Relaxed structures: Co4Hf4Si7

Biaxial strain was applied to Co4Hf4Si7 in the (001) plane. Positive strain is tensile. Indices refer to the conventional cell of the ordered crystal (I4/mmm). The atoms and the rest of the lattice relaxed, so that the only stress is the imposed one.

Co4Hf4Si7 (I4/mmm), relaxed in PBE (VASP):
{"group": "I4/mmm", "cell": {"a": 12.856, "c": 5.043}, "sites": [["Co", "16k", 0.1479, 0.3521, 0.25], ["Hf", "8h", 0.1375, 0.1375, 0], ["Hf", "8j", 0, 0.1963, 0.5], ["Si", "4e", 0, 0, 0.2508], ["Si", "8h", 0.2101, 0.2101, 0.5], ["Si", "8i", 0, 0.301, 0], ["Si", "8j", 0, 0.4081, 0.5]]}

Co4Hf4Si7 (I4/mmm), relaxed in r2SCAN (VASP):
{"group": "I4/mmm", "cell": {"a": 12.769, "c": 4.998}, "sites": [["Co", "16k", 0.148, 0.352, 0.25], ["Hf", "8h", 0.1376, 0.1376, 0], ["Hf", "8j", 0, 0.1968, 0.5], ["Si", "4e", 0, 0, 0.251], ["Si", "8h", 0.2105, 0.2105, 0.5], ["Si", "8i", 0, 0.3028, 0], ["Si", "8j", 0, 0.4079, 0.5]]}

Co4Hf4Si7 (I4/mmm), -1% biaxial strain in the (001) plane, relaxed in PBE (VASP):
{"group": "I4/mmm", "cell": {"a": 12.727, "c": 5.069}, "sites": [["Co", "16k", 0.1481, 0.3519, 0.25], ["Hf", "8h", 0.1374, 0.1374, 0], ["Hf", "8j", 0, 0.1959, 0.5], ["Si", "4e", 0, 0, 0.2509], ["Si", "8h", 0.2099, 0.2099, 0.5], ["Si", "8i", 0, 0.3013, 0], ["Si", "8j", 0, 0.408, 0.5]]}

Co4Hf4Si7 (I4/mmm), -2% biaxial strain in the (001) plane, relaxed in PBE (VASP):
{"group": "I4/mmm", "cell": {"a": 12.599, "c": 5.096}, "sites": [["Co", "16k", 0.1483, 0.3517, 0.25], ["Hf", "8h", 0.1373, 0.1373, 0], ["Hf", "8j", 0, 0.1955, 0.5], ["Si", "4e", 0, 0, 0.2511], ["Si", "8h", 0.2097, 0.2097, 0.5], ["Si", "8i", 0, 0.3017, 0], ["Si", "8j", 0, 0.4079, 0.5]]}

Co4Hf4Si7 (I4/mmm), -3% biaxial strain in the (001) plane, relaxed in PBE (VASP):
{"group": "I4/mmm", "cell": {"a": 12.47, "c": 5.127}, "sites": [["Co", "16k", 0.1484, 0.3516, 0.25], ["Hf", "8h", 0.1371, 0.1371, 0], ["Hf", "8j", 0, 0.1951, 0.5], ["Si", "4e", 0, 0, 0.2512], ["Si", "8h", 0.2096, 0.2096, 0.5], ["Si", "8i", 0, 0.3021, 0], ["Si", "8j", 0, 0.4077, 0.5]]}

Co4Hf4Si7 (I4/mmm), -3% biaxial strain in the (001) plane, relaxed in r2SCAN (VASP):
{"group": "I4/mmm", "cell": {"a": 12.386, "c": 5.079}, "sites": [["Co", "16k", 0.1485, 0.3515, 0.25], ["Hf", "8h", 0.1372, 0.1372, 0], ["Hf", "8j", 0, 0.1955, 0.5], ["Si", "4e", 0, 0, 0.2514], ["Si", "8h", 0.2098, 0.2098, 0.5], ["Si", "8i", 0, 0.3037, 0], ["Si", "8j", 0, 0.4075, 0.5]]}

Co4Hf4Si7 (I4/mmm), -3% biaxial strain in the (001) plane, other dimensions held, relaxed in PBE (VASP):
{"group": "I4/mmm", "cell": {"a": 12.47, "c": 5.043}, "sites": [["Co", "16k", 0.1484, 0.3516, 0.25], ["Hf", "8h", 0.1371, 0.1371, 0], ["Hf", "8j", 0, 0.1953, 0.5], ["Si", "4e", 0, 0, 0.251], ["Si", "8h", 0.2097, 0.2097, 0.5], ["Si", "8i", 0, 0.3021, 0], ["Si", "8j", 0, 0.4078, 0.5]]}
